Mg2InCuAl3Ge2 (Amm2)

Mg2InCuAl3Ge2 was derived from Mg3CuAl3Ge2 (P-62m) by replacing 33.3% of the Mg by In in an ordered pattern.

r2SCAN: meta-GGA DFT (VASP), gave the structure
PBEsol: plane-wave DFT (VASP), relaxed for itself
PET-OMat-S: machine-learned potential, relaxed for itself

Computing times, on virtual CPUs of a shared AMD EPYC server
Method | k-points | One run
r2SCAN (VASP) | 6×6×8 | not given
PBEsol (VASP) | 6×6×8 | not given
MS-PBEl (VASP) | 6×6×8 | not given
r2SCAN+SOC (our DFT code) | 6×6×8 | 1.7 min on 2 CPUs
HSE06 (our DFT code) | 6×6×8 | 76 s on 6 CPUs
HSE12s (our DFT code) | 6×6×8 | 78 s on 6 CPUs
PET-OMat-S | n/a | under 1 s on 1 CPU
One run is the wall time to compute the 9-atom cell from scratch, at fixed geometry with those k-points, plus any analysis of its bands, orbitals and charges, which differs between methods.

Optical values are for the mean permittivity over polarisations, from direct transitions, broadened by 0.1 eV or more, and lack excitons, local fields and phonons. They have a k-mesh of their own (8×8×12), which can leave them a few per cent off. Free electrons have Gaussian fillings of 0.2 eV here, and an assumed damping of 0.1 eV. In tests on known metals, the reflectance of orange or red light was typically 5 points off, but up to 30 in coloured ones such as copper and gold. In tests on known crystals, the index and extinction at 193 nm were typically 0.1 off, and at times 0.6.

The crystal is orthorhombic (Amm2). Its primitive cell in extended XYZ format, in Å:
9
Lattice="6.8341 0.0992 0 -3.3311 5.7697 0 0 0 4.0447" pbc="T T T"
In -2.003 3.47 0
Mg 4.153 0.072 0
Mg 1.364 2.309 0
Al -0.798 1.383 2.022
Al 1.627 0.044 2.022
Al 2.651 4.482 2.022
Cu -3.331 5.769 0
Ge 3.405 1.952 2.022
Ge 0.11 3.896 2.022

Property | Method and value
Formation energy (eV/atom) | r2SCAN gives −0.081, PBEsol gives −0.104, PET-OMat-S gives −0.075
Volume per atom (Å³) | r2SCAN gives 17.87, PBEsol gives 17.87, PET-OMat-S gives 18.46
Reflectance at 589 nm (%) | r2SCAN gives 68.7, PBEsol gives 72.9
Refractive index at 589 nm | r2SCAN gives 3.80, PBEsol gives 3.18
Extinction coefficient at 193 nm | r2SCAN gives 2.30, PBEsol gives 2.17
Bulk modulus (GPa) | PET-OMat-S gives 62

It has no band gap in r2SCAN. It has none in HSE06 or HSE12s either. Local-orbital optB88-vdW in the program CP2K has no result, as it failed a test of convergence.

At 0 K, PBEsol+D3(BJ) in our DFT code finds no imaginary vibration at the zone centre. Its r2SCAN energy of mixing from Mg3CuAl3Ge2 and In3CuAl3Ge2 in the P-62m structure is +18 meV/atom.